Orthorhombic Zr2VCN2 from first principles

The starting structure is that of ZrN (Fm-3m), with 1/3 of the N replaced by C and 1/3 of the Zr replaced by V in one ordered arrangement.

The geometry is from PBEsol (Quantum ESPRESSO, 80 Ry cutoff) under symmetry constraints. Values from the machine-learned potential MACE-MPA-0 follow a separate relaxation.

Computing times, on virtual CPUs of a shared Intel Xeon server
Method | k-points | One run
PBEsol (Quantum ESPRESSO) | 12×12×12 | 3.2 min on 8 CPUs
r2SCAN (VASP) | 12×12×12 | not given
MACE-MPA-0 | n/a | under 1 s on 1 CPU
One run is the wall time to compute the 6-atom cell from scratch, at fixed geometry with those k-points, plus any analysis of its bands, orbitals and charges, which differs between methods.

Bulk Zr2VCN2 was computed without spin, since parallel spins gain little or nothing in it. At its relaxed geometry under PBEsol, an antiparallel start keeps its moments and ends about 10 meV per magnetic atom lower, which may be the k-mesh's error, so whether it is magnetic is left open. The formation energy's elemental references include diamond-cubic C. The density of states is a broadened average over interpolated bands, and can be 20% or more from the value at the Fermi level itself.

{"space_group": "Imm2 (No. 44)", "abc_angstrom": [3.144, 4.486, 9.402], "angles": [90, 90, 90], "sites": [["C", "2a", 0, 0, 0.655], ["N", "2a", 0, 0, 0.0007], ["N", "2a", 0, 0, 0.3379], ["V", "2b", 0, 0.5, 0.0118], ["Zr", "2b", 0.5, 0, 0.1636], ["Zr", "2b", 0, 0.5, 0.3311]]}

At 0 K, MACE-MPA-0 finds no imaginary vibration in a supercell of 48 atoms.

Property | Method and value
Formation energy (eV/atom) | PBEsol gives −1.338, MACE-MPA-0 gives −1.210
Volume per atom (Å³) | PBEsol gives 11.05, MACE-MPA-0 gives 11.43
Bulk modulus (GPa) | MACE-MPA-0 gives 224
Density of states at E_F (states/eV per atom) | PBEsol gives 0.50

It has no band gap in PBEsol, and the states at the Fermi level are mainly V d.